Relaxed structures: Sc2AuAg3

In Sc2AuAg3, one Sc atom in 8 (next to 9 Ag and 1 Au) was replaced by Mg, Zr or W. All runs used one cell of 24 atoms, in which the atoms and the lattice relaxed.

Sc2AuAg3 (P4mm), relaxed in HISS:
{"group": "P4mm", "cell": {"a": 3.534, "c": 8.954}, "sites": [["Ag", "1a", 0, 0, 0.3288], ["Ag", "1a", 0, 0, 0.6614], ["Ag", "1b", 0.5, 0.5, 0.8254], ["Au", "1b", 0.5, 0.5, 0.1552], ["Sc", "1a", 0, 0, 0.0016], ["Sc", "1b", 0.5, 0.5, 0.4914]]}

Mg substituting for Sc (next to 9 Ag and 1 Au) in Sc2AuAg3 (P4mm), 1 in 8, relaxed in r2SCAN:
{"group": "I4mm", "cell": {"a": 7.052, "c": 17.767}, "sites": [["Ag", "2a", 0, 0, 0.3384], ["Ag", "2a", 0, 0, 0.8391], ["Ag", "4b", 0, 0.5, 0.3374], ["Ag", "8c", 0.2472, 0.2472, 0.5846], ["Ag", "8c", 0.2491, 0.2491, 0.4194], ["Au", "2a", 0, 0, 0.1714], ["Au", "2a", 0, 0, 0.6741], ["Au", "4b", 0, 0.5, 0.1722], ["Mg", "2a", 0, 0, 0.5044], ["Sc", "2a", 0, 0, 0.0049], ["Sc", "4b", 0, 0.5, 0.0041], ["Sc", "8c", 0.2494, 0.2494, 0.2492]]}

Mg substituting for Sc (next to 9 Ag and 1 Au) in Sc2AuAg3 (P4mm), 1 in 8, relaxed in PBEsol:
{"group": "I4mm", "cell": {"a": 6.991, "c": 17.578}, "sites": [["Ag", "2a", 0, 0, 0.3381], ["Ag", "2a", 0, 0, 0.8388], ["Ag", "4b", 0, 0.5, 0.3373], ["Ag", "8c", 0.2478, 0.2478, 0.5849], ["Ag", "8c", 0.2493, 0.2493, 0.4194], ["Au", "2a", 0, 0, 0.1711], ["Au", "2a", 0, 0, 0.6736], ["Au", "4b", 0, 0.5, 0.1719], ["Mg", "2a", 0, 0, 0.5042], ["Sc", "2a", 0, 0, 0.0045], ["Sc", "4b", 0, 0.5, 0.0039], ["Sc", "8c", 0.2495, 0.2495, 0.2497]]}

Mg substituting for Sc (next to 9 Ag and 1 Au) in Sc2AuAg3 (P4mm), 1 in 8, relaxed in HSE06:
{"group": "I4mm", "cell": {"a": 7.065, "c": 17.907}, "sites": [["Ag", "2a", 0, 0, 0.3376], ["Ag", "2a", 0, 0, 0.8388], ["Ag", "4b", 0, 0.5, 0.3369], ["Ag", "8c", 0.2468, 0.2468, 0.5849], ["Ag", "8c", 0.2486, 0.2486, 0.4196], ["Au", "2a", 0, 0, 0.1713], ["Au", "2a", 0, 0, 0.6744], ["Au", "4b", 0, 0.5, 0.1722], ["Mg", "2a", 0, 0, 0.5043], ["Sc", "2a", 0, 0, 0.0049], ["Sc", "4b", 0, 0.5, 0.0042], ["Sc", "8c", 0.2494, 0.2494, 0.2491]]}

Mg substituting for Sc (next to 9 Ag and 1 Au) in Sc2AuAg3 (P4mm), 1 in 8, relaxed in HISS:
{"group": "I4mm", "cell": {"a": 7.048, "c": 17.971}, "sites": [["Ag", "2a", 0, 0, 0.3374], ["Ag", "2a", 0, 0, 0.8387], ["Ag", "4b", 0, 0.5, 0.3369], ["Ag", "8c", 0.2466, 0.2466, 0.5851], ["Ag", "8c", 0.2484, 0.2484, 0.4196], ["Au", "2a", 0, 0, 0.1711], ["Au", "2a", 0, 0, 0.6745], ["Au", "4b", 0, 0.5, 0.1722], ["Mg", "2a", 0, 0, 0.5042], ["Sc", "2a", 0, 0, 0.0049], ["Sc", "4b", 0, 0.5, 0.0042], ["Sc", "8c", 0.2494, 0.2494, 0.249]]}

Zr substituting for Sc (next to 9 Ag and 1 Au) in Sc2AuAg3 (P4mm), 1 in 8, relaxed in r2SCAN:
{"group": "I4mm", "cell": {"a": 7.087, "c": 17.704}, "sites": [["Ag", "2a", 0, 0, 0.3374], ["Ag", "2a", 0, 0, 0.8378], ["Ag", "4b", 0, 0.5, 0.3381], ["Ag", "8c", 0.2492, 0.2492, 0.0855], ["Ag", "8c", 0.2498, 0.2498, 0.4187], ["Au", "2a", 0, 0, 0.1723], ["Au", "2a", 0, 0, 0.6717], ["Au", "4b", 0, 0.5, 0.1726], ["Sc", "2a", 0, 0, 0.004], ["Sc", "4b", 0, 0.5, 0.0044], ["Sc", "8c", 0.2497, 0.2497, 0.7495], ["Zr", "2a", 0, 0, 0.5042]]}

Zr substituting for Sc (next to 9 Ag and 1 Au) in Sc2AuAg3 (P4mm), 1 in 8, relaxed in PBEsol:
{"group": "I4mm", "cell": {"a": 7.026, "c": 17.513}, "sites": [["Ag", "2a", 0, 0, 0.3373], ["Ag", "2a", 0, 0, 0.8377], ["Ag", "4b", 0, 0.5, 0.3379], ["Ag", "8c", 0.2493, 0.2493, 0.0856], ["Ag", "8c", 0.2498, 0.2498, 0.4188], ["Au", "2a", 0, 0, 0.1719], ["Au", "2a", 0, 0, 0.6714], ["Au", "4b", 0, 0.5, 0.1722], ["Sc", "2a", 0, 0, 0.0038], ["Sc", "4b", 0, 0.5, 0.0041], ["Sc", "8c", 0.2498, 0.2498, 0.75], ["Zr", "2a", 0, 0, 0.504]]}

Zr substituting for Sc (next to 9 Ag and 1 Au) in Sc2AuAg3 (P4mm), 1 in 8, relaxed in HSE06:
{"group": "I4mm", "cell": {"a": 7.099, "c": 17.812}, "sites": [["Ag", "2a", 0, 0, 0.3371], ["Ag", "2a", 0, 0, 0.8374], ["Ag", "4b", 0, 0.5, 0.3376], ["Ag", "8c", 0.2494, 0.2494, 0.4191], ["Ag", "8c", 0.2498, 0.2498, 0.0858], ["Au", "2a", 0, 0, 0.1721], ["Au", "2a", 0, 0, 0.6714], ["Au", "4b", 0, 0.5, 0.1725], ["Sc", "2a", 0, 0, 0.0043], ["Sc", "4b", 0, 0.5, 0.0045], ["Sc", "8c", 0.2497, 0.2497, 0.7492], ["Zr", "2a", 0, 0, 0.5044]]}

Zr substituting for Sc (next to 9 Ag and 1 Au) in Sc2AuAg3 (P4mm), 1 in 8, relaxed in HISS:
{"group": "I4mm", "cell": {"a": 7.083, "c": 17.861}, "sites": [["Ag", "2a", 0, 0, 0.3372], ["Ag", "2a", 0, 0, 0.8373], ["Ag", "4b", 0, 0.5, 0.3376], ["Ag", "8c", 0.2494, 0.2494, 0.4191], ["Ag", "8c", 0.2498, 0.2498, 0.086], ["Au", "2a", 0, 0, 0.1721], ["Au", "2a", 0, 0, 0.6712], ["Au", "4b", 0, 0.5, 0.1725], ["Sc", "2a", 0, 0, 0.0043], ["Sc", "4b", 0, 0.5, 0.0045], ["Sc", "8c", 0.2497, 0.2497, 0.7491], ["Zr", "2a", 0, 0, 0.5045]]}

W substituting for Sc (next to 9 Ag and 1 Au) in Sc2AuAg3 (P4mm), 1 in 8, relaxed in r2SCAN:
{"group": "I4mm", "cell": {"a": 7.023, "c": 17.663}, "sites": [["Ag", "2a", 0, 0, 0.3392], ["Ag", "2a", 0, 0, 0.8395], ["Ag", "4b", 0, 0.5, 0.3382], ["Ag", "8c", 0.2444, 0.2444, 0.4199], ["Ag", "8c", 0.2467, 0.2467, 0.5848], ["Au", "2a", 0, 0, 0.1706], ["Au", "2a", 0, 0, 0.6684], ["Au", "4b", 0, 0.5, 0.1723], ["Sc", "2a", 0, 0, 0.0038], ["Sc", "4b", 0, 0.5, 0.0044], ["Sc", "8c", 0.2495, 0.2495, 0.7496], ["W", "2a", 0, 0, 0.5042]]}

W substituting for Sc (next to 9 Ag and 1 Au) in Sc2AuAg3 (P4mm), 1 in 8, relaxed in PBEsol:
{"group": "I4mm", "cell": {"a": 6.966, "c": 17.475}, "sites": [["Ag", "2a", 0, 0, 0.3389], ["Ag", "2a", 0, 0, 0.8393], ["Ag", "4b", 0, 0.5, 0.338], ["Ag", "8c", 0.2446, 0.2446, 0.4199], ["Ag", "8c", 0.2466, 0.2466, 0.5849], ["Au", "2a", 0, 0, 0.1702], ["Au", "2a", 0, 0, 0.6685], ["Au", "4b", 0, 0.5, 0.1719], ["Sc", "2a", 0, 0, 0.0036], ["Sc", "4b", 0, 0.5, 0.0041], ["Sc", "8c", 0.2496, 0.2496, 0.7501], ["W", "2a", 0, 0, 0.504]]}

W substituting for Sc (next to 9 Ag and 1 Au) in Sc2AuAg3 (P4mm), 1 in 8, relaxed in HSE06:
{"group": "I4mm", "cell": {"a": 7.03, "c": 17.773}, "sites": [["Ag", "2a", 0, 0, 0.339], ["Ag", "2a", 0, 0, 0.8391], ["Ag", "4b", 0, 0.5, 0.3378], ["Ag", "8c", 0.2442, 0.2442, 0.4202], ["Ag", "8c", 0.247, 0.247, 0.5851], ["Au", "2a", 0, 0, 0.1706], ["Au", "2a", 0, 0, 0.6677], ["Au", "4b", 0, 0.5, 0.1723], ["Sc", "2a", 0, 0, 0.0039], ["Sc", "4b", 0, 0.5, 0.0046], ["Sc", "8c", 0.2494, 0.2494, 0.7493], ["W", "2a", 0, 0, 0.5045]]}

W substituting for Sc (next to 9 Ag and 1 Au) in Sc2AuAg3 (P4mm), 1 in 8, relaxed in HISS:
{"group": "I4mm", "cell": {"a": 7.01, "c": 17.828}, "sites": [["Ag", "2a", 0, 0, 0.3392], ["Ag", "2a", 0, 0, 0.8388], ["Ag", "4b", 0, 0.5, 0.3377], ["Ag", "8c", 0.2446, 0.2446, 0.4201], ["Ag", "8c", 0.2477, 0.2477, 0.5853], ["Au", "2a", 0, 0, 0.1708], ["Au", "2a", 0, 0, 0.667], ["Au", "4b", 0, 0.5, 0.1724], ["Sc", "2a", 0, 0, 0.0038], ["Sc", "4b", 0, 0.5, 0.0046], ["Sc", "8c", 0.2494, 0.2494, 0.7491], ["W", "2a", 0, 0, 0.505]]}
